Crystal record: Ga2Al3SbAs4 (I-4m2)

This crystal was modelled from Ga2Al3PAs4 (I-4m2; itself made from AlAs by substitution) by replacing P by Sb.

The geometry is from PBEsol (VASP, 520 eV cutoff) under symmetry constraints. Single-point runs followed with r2SCAN (VASP). Values from the machine-learned potential PET-OMat-S follow a separate relaxation.

Computing times, on virtual CPUs of a shared server
Method | k-points | One run
PBEsol (VASP) | 6×6×6 | 3 min on 1 CPU
r2SCAN (VASP) | 6×6×6 | 6.7 min on 2 CPUs
PET-OMat-S | n/a | under 1 s on 1 CPU
One run is the wall time to compute the 10-atom cell from scratch, at fixed geometry with those k-points, plus any analysis of its bands, orbitals and charges, which differs between methods.

Property | Method and value
Band gap (eV) | PBEsol gives 0.84, r2SCAN gives 1.33
Formation energy (eV/atom) | PBEsol gives −0.297, PET-OMat-S gives −0.336
Volume per atom (Å³) | PBEsol gives 24.06, PET-OMat-S gives 24.93
Bulk modulus (GPa) | PET-OMat-S gives 60
Harmonic-mean electron mass (m_e) | PBEsol gives 0.076
Harmonic-mean hole mass (m_e) | PBEsol gives 0.15

In PBEsol the gap is direct; the valence edge is mainly As p and Sb p; the conduction edge is mainly As s and Ga s.

At 0 K, PET-OMat-S finds no imaginary vibration in a supercell of 40 atoms.

The crystal is tetragonal (I-4m2). Its primitive cell in extended XYZ format, in Å:
10
Lattice="0 -4.086 0 -4.086 0 0 2.043 -2.043 -14.4144" pbc="T T T"
Al -2.043 -2.043 -8.841
Al 0 -4.086 -5.574
Al 0 0 0
Sb -2.043 -4.086 -7.207
Ga 0 -4.086 -11.632
Ga -2.043 -2.043 -2.783
As 0 -2.043 -10.234
As 0 -2.043 -4.181
As -2.043 -4.086 -1.389
As -2.043 -4.086 -13.026

Ga has 4 As at 2.47 to 2.48 Å.